Relaxed structures: Zr4CO

One point defect at a time was put into Zr4CO: C vacancy; O vacancy; O interstitial. The perfect cell has 24 atoms. Its lattice was held, and the atoms relaxed.

Zr4CO (Pnc2), relaxed in r2SCAN:
{"group": "Pnc2", "cell": {"a": 5.734, "b": 5.283, "c": 6.515}, "sites": [["C", "2a", 0, 0, 0.7489], ["O", "2b", 0.5, 0, 0.5009], ["Zr", "4c", 0.169, 0.2452, 0.5], ["Zr", "4c", 0.3326, 0.7395, 0.2533]]}

Zr4CO (Pnc2), relaxed in PBEsol:
{"group": "Pnc2", "cell": {"a": 5.683, "b": 5.238, "c": 6.441}, "sites": [["C", "2a", 0, 0, 0.7507], ["O", "2b", 0.5, 0, 0.5], ["Zr", "4c", 0.1683, 0.244, 0.4998], ["Zr", "4c", 0.3332, 0.7396, 0.253]]}

Zr4CO (Pnc2), relaxed in r2SCAN+D3(BJ):
{"group": "Pnc2", "cell": {"a": 5.712, "b": 5.259, "c": 6.49}, "sites": [["C", "2a", 0, 0, 0.7487], ["O", "2b", 0.5, 0, 0.501], ["Zr", "4c", 0.1692, 0.2458, 0.5001], ["Zr", "4c", 0.3328, 0.7402, 0.2533]]}

A neutral C vacancy in Zr4CO (Pnc2), 24-atom cell, relaxed in r2SCAN:
23
Lattice="-5.7345 5.2835 0 5.7345 5.2835 0 0 5.2835 -6.5152" pbc="T T T"
Zr -0.95 9.28 -6.453
Zr 0.95 11.854 -6.453
Zr -1.905 6.65 -4.905
C 0.015 7.927 -4.875
Zr -3.83 9.2 -4.905
Zr 1.906 9.216 -4.925
Zr -1.906 11.918 -4.925
C -0.015 13.207 -4.875
Zr -0.966 3.951 -3.313
Zr 0.966 6.616 -3.313
O -2.867 7.925 -3.274
Zr -0.989 9.215 -3.254
Zr 0.989 11.919 -3.254
O 2.867 7.925 -3.234
Zr 1.976 3.977 -1.632
Zr 3.804 6.541 -1.643
Zr -1.976 6.59 -1.632
Zr 1.931 9.309 -1.643
C 0 10.567 -1.638
Zr 0.965 1.306 -0.027
O -2.893 5.275 -0.001
O 2.893 5.292 -0.001
Zr -0.965 9.261 -0.027

A neutral C vacancy in Zr4CO (Pnc2), 24-atom cell, relaxed in PBEsol:
23
Lattice="-5.6831 5.2384 0 5.6831 5.2384 0 0 5.2384 -6.4407" pbc="T T T"
Zr -0.938 9.205 -6.389
O -2.859 10.47 -6.437
O 2.859 10.484 -6.437
Zr 0.938 11.748 -6.389
Zr -1.891 6.595 -4.851
Zr -3.792 9.12 -4.851
Zr 1.891 9.134 -4.86
Zr -1.891 11.82 -4.86
C 0.012 7.855 -4.831
C -0.012 13.098 -4.831
Zr -0.953 3.913 -3.265
Zr 0.953 6.564 -3.265
O -2.842 7.858 -3.235
O 2.842 7.858 -3.201
Zr -0.973 9.133 -3.217
Zr 0.973 11.82 -3.217
Zr 1.958 3.939 -1.612
Zr -1.958 6.538 -1.612
Zr 3.771 6.489 -1.625
Zr 1.912 9.226 -1.625
C 0 10.477 -1.625
Zr 0.955 1.289 -0.023
Zr -0.956 9.188 -0.023

A neutral C vacancy in Zr4CO (Pnc2), 24-atom cell, relaxed in r2SCAN+D3(BJ):
23
Lattice="-5.7119 5.2595 0 5.7119 5.2595 0 0 5.2595 -6.4899" pbc="T T T"
Zr -0.945 9.238 -6.433
Zr 0.945 11.8 -6.433
Zr -1.898 6.618 -4.887
C 0.015 7.891 -4.854
Zr -3.814 9.161 -4.887
Zr 1.9 9.176 -4.904
Zr -1.9 11.862 -4.904
C -0.015 13.147 -4.854
Zr -0.961 3.939 -3.294
Zr 0.961 6.58 -3.294
O -2.856 7.889 -3.262
O 2.856 7.889 -3.223
Zr -0.986 9.176 -3.243
Zr 0.986 11.861 -3.243
Zr 1.965 3.959 -1.626
Zr 3.788 6.516 -1.636
Zr -1.965 6.56 -1.626
Zr 1.923 9.262 -1.636
C 0 10.519 -1.631
Zr 0.962 1.303 -0.026
O -2.881 5.251 -0.001
O 2.881 5.267 -0.001
Zr -0.962 9.216 -0.026

A neutral O vacancy in Zr4CO (Pnc2), 24-atom cell, relaxed in r2SCAN:
23
Lattice="-5.7345 5.2835 0 5.7345 5.2835 0 0 5.2835 -6.5152" pbc="T T T"
Zr -1.879 6.654 -4.874
C 0 7.925 -4.904
Zr -3.836 9.194 -4.903
Zr 1.879 9.196 -4.874
Zr -1.898 11.94 -4.903
C 0 13.209 -4.85
Zr -0.983 3.945 -3.264
O -2.868 7.914 -3.269
O 2.868 7.937 -3.269
Zr 0.983 11.906 -3.264
Zr 0.965 6.628 -3.241
Zr -0.965 9.223 -3.241
Zr 1.873 3.998 -1.68
Zr 3.861 6.569 -1.68
C -0.019 5.279 -1.643
Zr -1.917 6.558 -1.633
Zr 1.917 9.292 -1.633
C 0.019 10.571 -1.643
Zr 0.952 1.264 -0.002
Zr -0.952 4.019 -0.002
O -2.867 5.283 -0.001
Zr 0.904 6.622 -0.015
Zr -0.904 9.229 -0.015

A neutral O vacancy in Zr4CO (Pnc2), 24-atom cell, relaxed in PBEsol:
23
Lattice="-5.6831 5.2384 0 5.6831 5.2384 0 0 5.2384 -6.4407" pbc="T T T"
Zr 0.942 6.492 -6.439
Zr -0.942 9.223 -6.439
Zr -1.864 6.591 -4.821
C 0 7.858 -4.849
Zr -3.796 9.117 -4.846
Zr 1.864 9.124 -4.821
Zr -1.887 11.836 -4.846
C 0 13.096 -4.804
Zr -0.97 3.905 -3.225
Zr 0.961 6.576 -3.208
O -2.842 7.846 -3.227
O 2.842 7.869 -3.227
Zr -0.961 9.139 -3.208
Zr 0.97 11.81 -3.225
Zr 1.863 3.962 -1.653
Zr 3.82 6.515 -1.653
C -0.015 5.238 -1.631
Zr -1.9 6.501 -1.615
Zr 1.9 9.214 -1.615
C 0.015 10.477 -1.631
O -2.842 5.238 0.001
Zr 0.896 6.563 -0.014
Zr -0.896 9.152 -0.014

A neutral O vacancy in Zr4CO (Pnc2), 24-atom cell, relaxed in r2SCAN+D3(BJ):
23
Lattice="-5.7119 5.2595 0 5.7119 5.2595 0 0 5.2595 -6.4899" pbc="T T T"
Zr -1.874 6.616 -4.858
C 0 7.889 -4.884
Zr -3.819 9.156 -4.883
Zr 1.874 9.162 -4.858
Zr -1.892 11.882 -4.883
C 0 13.149 -4.83
Zr -0.98 3.929 -3.252
O -2.856 7.878 -3.258
O 2.856 7.9 -3.258
Zr 0.98 11.85 -3.252
Zr 0.964 6.596 -3.23
Zr -0.964 9.183 -3.23
Zr 1.869 3.978 -1.67
Zr 3.843 6.541 -1.67
C -0.018 5.256 -1.635
Zr -1.91 6.532 -1.628
Zr 1.91 9.246 -1.628
C 0.018 10.522 -1.635
Zr 0.949 1.262 -0.002
Zr -0.949 3.997 -0.002
O -2.856 5.259 -0.002
Zr 0.907 6.593 -0.014
Zr -0.907 9.185 -0.014

A neutral O interstitial in Zr4CO (Pnc2), 24-atom cell, relaxed in r2SCAN:
25
Lattice="-5.7345 5.2835 0 5.7345 5.2835 0 0 5.2835 -6.5152" pbc="T T T"
O -2.791 10.513 -6.497
Zr 1.017 11.823 -6.482
Zr -0.865 14.486 -6.482
Zr -1.834 6.6 -4.928
C 0.076 7.871 -4.872
Zr -3.747 9.14 -4.88
Zr 1.986 9.142 -4.928
Zr -1.835 11.885 -4.88
C 0.076 13.155 -4.833
Zr -0.929 3.887 -3.251
Zr 1.059 6.56 -3.282
O -2.78 7.832 -3.261
O 2.933 7.91 -3.261
Zr -0.907 9.183 -3.282
O -2.791 10.513 -3.283
Zr 1.081 11.855 -3.251
Zr 1.986 3.971 -1.649
C 0.1 5.238 -1.645
Zr -1.813 6.518 -1.634
Zr 3.9 6.487 -1.649
Zr 1.965 9.225 -1.634
C 0.052 10.504 -1.645
Zr 1.02 1.253 -0.026
Zr -0.868 3.922 -0.026
O 2.943 5.229 -0.043

A neutral O interstitial in Zr4CO (Pnc2), 24-atom cell, relaxed in PBEsol:
25
Lattice="-5.6831 5.2384 0 5.6831 5.2384 0 0 5.2384 -6.4407" pbc="T T T"
O -2.766 10.423 -6.422
Zr 1.014 11.716 -6.408
Zr -0.863 14.368 -6.408
Zr -1.814 6.54 -4.868
Zr 1.964 9.068 -4.868
C 0.075 7.804 -4.823
Zr -3.71 9.061 -4.824
Zr -1.823 11.785 -4.824
C 0.075 13.042 -4.797
O -2.766 10.423 -3.252
Zr -0.916 3.851 -3.214
Zr 1.05 6.508 -3.239
O -2.758 7.762 -3.219
O 2.909 7.845 -3.219
Zr -0.9 9.1 -3.239
Zr 1.067 11.756 -3.214
Zr 1.97 3.942 -1.632
C 0.095 5.195 -1.63
Zr 3.864 6.427 -1.632
Zr -1.8 6.46 -1.617
Zr 1.951 9.148 -1.617
C 0.056 10.412 -1.63
Zr 1.01 1.238 -0.025
Zr -0.859 3.893 -0.025
O 2.917 5.185 -0.027

A neutral O interstitial in Zr4CO (Pnc2), 24-atom cell, relaxed in r2SCAN+D3(BJ):
25
Lattice="-5.7119 5.2595 0 5.7119 5.2595 0 0 5.2595 -6.4899" pbc="T T T"
O -2.78 10.465 -6.473
Zr 1.015 11.771 -6.457
Zr -0.863 14.418 -6.457
Zr -1.827 6.566 -4.909
C 0.076 7.835 -4.853
Zr -3.732 9.101 -4.863
Zr 1.978 9.104 -4.909
Zr -1.828 11.829 -4.863
C 0.076 13.095 -4.812
Zr 1.054 6.529 -3.269
Zr -0.903 9.142 -3.269
O -2.78 10.465 -3.269
Zr -0.927 3.873 -3.238
O -2.769 7.796 -3.25
O 2.921 7.875 -3.25
Zr 1.078 11.797 -3.238
Zr 1.979 3.947 -1.641
C 0.1 5.214 -1.637
Zr -1.806 6.492 -1.628
Zr 3.884 6.464 -1.641
Zr 1.958 9.179 -1.628
C 0.051 10.457 -1.637
Zr 1.018 1.249 -0.026
Zr -0.866 3.903 -0.026
O 2.932 5.206 -0.043
